Relaxed structures: MgSiN2

Biaxial strain was applied to MgSiN2 in the (010) plane. Positive strain is tensile. The atoms and the rest of the lattice relaxed, so that the only stress is the imposed one.

MgSiN2 (Pna21), -0.5% biaxial strain in the (010) plane, relaxed in PBE (VASP):
{"group": "Pna2_1", "cell": {"a": 5.282, "b": 6.522, "c": 5.002}, "sites": [["Mg", "4a", 0.0835, 0.6229, 0.9878], ["N", "4a", 0.0478, 0.0953, 0.3478], ["N", "4a", 0.1082, 0.6556, 0.4105], ["Si", "4a", 0.0701, 0.1254, 0.9999]]}

MgSiN2 (Pna21), +0.5% biaxial strain in the (010) plane, relaxed in PBE (VASP):
{"group": "Pna2_1", "cell": {"a": 5.335, "b": 6.468, "c": 5.052}, "sites": [["Mg", "4a", 0.0861, 0.6227, 0.9894], ["N", "4a", 0.0489, 0.0956, 0.346], ["N", "4a", 0.1107, 0.6554, 0.4104], ["Si", "4a", 0.0698, 0.1254, 0.0002]]}

MgSiN2 (Pna21), +1% biaxial strain in the (010) plane, relaxed in PBE (VASP):
{"group": "Pna2_1", "cell": {"a": 5.362, "b": 6.443, "c": 5.077}, "sites": [["Mg", "4a", 0.0873, 0.6226, 0.9901], ["N", "4a", 0.0493, 0.0958, 0.3452], ["N", "4a", 0.1119, 0.6552, 0.4104], ["Si", "4a", 0.0697, 0.1254, 0.0003]]}

MgSiN2 (Pna21), +1% biaxial strain in the (010) plane, other dimensions held, relaxed in PBE (VASP):
{"group": "Pna2_1", "cell": {"a": 5.362, "b": 6.495, "c": 5.077}, "sites": [["Mg", "4a", 0.0866, 0.6228, 0.9894], ["N", "4a", 0.0486, 0.0952, 0.3454], ["N", "4a", 0.1114, 0.6558, 0.411], ["Si", "4a", 0.0695, 0.1254, 0.0003]]}
